Relaxed structures: Ti2AlN3

One point defect at a time was put into Ti2AlN3: N vacancy (site 3 of 4); Al vacancy. The perfect cell has 36 atoms. Its lattice was held, and the atoms relaxed.

Ti2AlN3 (P-1), relaxed in r2SCAN:
{"group": "P-1", "cell": {"a": 4.17, "b": 5.129, "c": 5.921, "alpha": 73.44, "beta": 90.0, "gamma": 66.01}, "sites": [["Al", "2i", 0.3322, 0.3357, 0.1592], ["N", "1d", 0.5, 0, 0], ["N", "1f", 0.5, 0, 0.5], ["N", "2i", 0.1716, 0.6568, 0.8436], ["N", "2i", 0.1756, 0.6491, 0.323], ["Ti", "1a", 0, 0, 0], ["Ti", "1b", 0, 0, 0.5], ["Ti", "2i", 0.33, 0.3399, 0.6556]]}

Ti2AlN3 (P-1), relaxed in PBE:
{"group": "P-1", "cell": {"a": 4.189, "b": 5.155, "c": 5.948, "alpha": 106.59, "beta": 90.0, "gamma": 113.97}, "sites": [["Al", "2i", 0.3325, 0.6649, 0.1596], ["N", "1d", 0.5, 0, 0], ["N", "1f", 0.5, 0, 0.5], ["N", "2i", 0.1717, 0.3432, 0.8432], ["N", "2i", 0.1749, 0.35, 0.3234], ["Ti", "1a", 0, 0, 0], ["Ti", "1b", 0, 0, 0.5], ["Ti", "2i", 0.3303, 0.6606, 0.6558]]}

A neutral N vacancy (site 3 of 4) in Ti2AlN3 (P-1), 36-atom cell, relaxed in r2SCAN:
35
Lattice="-2.8256 -2.0852 -5.6321 1.8609 4.1705 -5.6207 4.6865 -6.2557 0.0114" pbc="T T T"
Al 1.842 -2.107 -10.345
N 0.075 2.084 -9.429
Ti -0.01 -0.035 -9.336
Ti 2.862 -4.166 -8.472
N 2.792 -6.239 -8.425
N 2.786 -2.101 -8.42
Ti 0.912 2.087 -7.557
Ti 0.894 -2.037 -7.534
N 0.829 0.008 -7.448
N 3.763 -4.169 -6.496
N -0.926 -2.069 -6.502
Al 3.726 -2.111 -6.524
Al -0.959 0.035 -6.533
N 3.749 -0.017 -6.488
Ti 1.874 -8.314 -5.613
N 1.843 -6.235 -5.637
N 1.842 -2.115 -5.626
Ti 1.867 -0.015 -5.593
N 1.87 2.09 -5.629
Ti 1.877 -4.181 -5.52
N -0.046 -4.179 -4.756
Al 4.695 -4.151 -4.712
Al -0.026 -2.083 -4.729
N 4.65 -2.084 -4.741
N -0.037 0.007 -4.749
N 2.921 -4.144 -3.775
N 2.906 -0.02 -3.777
Ti 2.8 -6.233 -3.71
Ti 2.762 -2.072 -3.737
Ti 0.946 -4.196 -2.831
N 0.924 -2.087 -2.813
Ti 0.946 0.02 -2.806
Ti 3.721 -4.22 -1.914
N 3.651 -6.263 -1.825
Al 1.852 -2.096 -0.902

A neutral N vacancy (site 3 of 4) in Ti2AlN3 (P-1), 36-atom cell, relaxed in PBE:
35
Lattice="-2.8388 -2.0945 -5.657 1.8712 4.1889 -5.6463 4.71 -6.2834 0.0107" pbc="T T T"
Al 1.854 -2.118 -10.387
N 0.074 2.093 -9.47
Ti -0.009 -0.034 -9.38
N 2.805 -6.265 -8.463
Ti 2.887 -4.185 -8.518
N 2.798 -2.113 -8.458
Ti 0.901 -2.038 -7.564
Ti 0.925 2.096 -7.589
N 0.839 0.009 -7.483
Al 3.744 -2.123 -6.555
Al -0.967 0.037 -6.564
N 3.78 -4.187 -6.529
N -0.929 -2.076 -6.534
N 3.77 -0.02 -6.519
N 1.853 -6.26 -5.664
N 1.85 -2.127 -5.653
N 1.885 2.099 -5.655
Ti 1.886 -8.35 -5.642
Ti 1.88 -0.012 -5.624
Ti 1.886 -4.202 -5.541
N -0.045 -4.198 -4.773
N 4.673 -2.095 -4.758
N -0.036 0.009 -4.768
Al 4.721 -4.171 -4.731
Al -0.025 -2.089 -4.748
N 2.93 -4.161 -3.788
Ti 2.765 -2.081 -3.762
N 2.915 -0.023 -3.789
Ti 2.812 -6.262 -3.729
Ti 0.95 -4.215 -2.841
N 0.93 -2.096 -2.826
Ti 0.949 0.022 -2.817
Ti 3.738 -4.246 -1.922
N 3.674 -6.292 -1.836
Al 1.871 -2.105 -0.91

A neutral Al vacancy in Ti2AlN3 (P-1), 36-atom cell, relaxed in r2SCAN:
35
Lattice="-2.8256 -2.0852 -5.6321 1.8609 4.1705 -5.6207 4.6865 -6.2557 0.0114" pbc="T T T"
Al 1.827 -2.057 -10.381
Ti 0.012 0.008 -9.399
N 0.059 2.083 -9.423
Ti 2.811 -4.172 -8.479
N 2.79 -6.244 -8.422
N 2.79 -2.1 -8.428
N 0.945 -4.167 -7.509
Ti 0.881 -2.122 -7.52
N 0.868 0.019 -7.472
Ti 1.036 2.082 -7.517
N 3.73 -4.169 -6.526
Al 3.726 -2.137 -6.498
N -0.935 -1.916 -6.533
N 3.749 -0.173 -6.502
Al -0.94 0.053 -6.538
N 1.834 -6.247 -5.603
Ti 1.745 -4.172 -5.611
N 1.839 -2.101 -5.621
Ti 1.906 0.059 -5.633
N 1.745 2.086 -5.558
Al -0.034 -2.117 -4.778
Al 4.648 -4.173 -4.694
N 4.659 -2.1 -4.697
N -0.034 0.03 -4.731
N 0.025 -4.192 -4.626
N 2.867 -4.17 -3.773
N 2.89 0.002 -3.782
Ti 2.811 -6.262 -3.694
Ti 2.75 -2.088 -3.653
N 0.875 -2.078 -2.943
Ti 0.954 -0.029 -2.779
Ti 0.974 -4.129 -2.734
Ti 3.713 -4.128 -1.861
N 3.686 -6.273 -1.838
Ti 0.064 -0.06 -0.078

A neutral Al vacancy in Ti2AlN3 (P-1), 36-atom cell, relaxed in PBE:
35
Lattice="-2.8388 -2.0945 -5.657 1.8712 4.1889 -5.6463 4.71 -6.2834 0.0107" pbc="T T T"
Al 1.839 -2.066 -10.428
N 0.059 2.092 -9.464
Ti 0.016 0.008 -9.438
N 2.805 -6.272 -8.462
Ti 2.825 -4.191 -8.516
N 2.805 -2.108 -8.467
Ti 0.889 -2.131 -7.555
Ti 1.04 2.091 -7.555
N 0.946 -4.186 -7.54
N 0.876 0.019 -7.506
N 3.751 -4.188 -6.556
N -0.941 -1.93 -6.566
Al -0.948 0.053 -6.568
Al 3.745 -2.147 -6.528
N 3.768 -0.168 -6.534
Ti 1.917 0.06 -5.661
N 1.846 -6.275 -5.63
Ti 1.753 -4.19 -5.634
N 1.85 -2.109 -5.646
N 1.761 2.095 -5.586
Al -0.032 -2.126 -4.8
N -0.032 0.027 -4.751
Al 4.675 -4.191 -4.715
N 4.683 -2.107 -4.719
N 0.023 -4.21 -4.649
N 2.879 -4.188 -3.789
N 2.901 0.001 -3.797
Ti 2.825 -6.29 -3.711
Ti 2.766 -2.097 -3.669
N 0.884 -2.088 -2.949
Ti 0.959 -0.028 -2.793
Ti 0.98 -4.148 -2.746
Ti 3.733 -4.147 -1.873
N 3.709 -6.301 -1.847
Ti 0.065 -0.06 -0.075
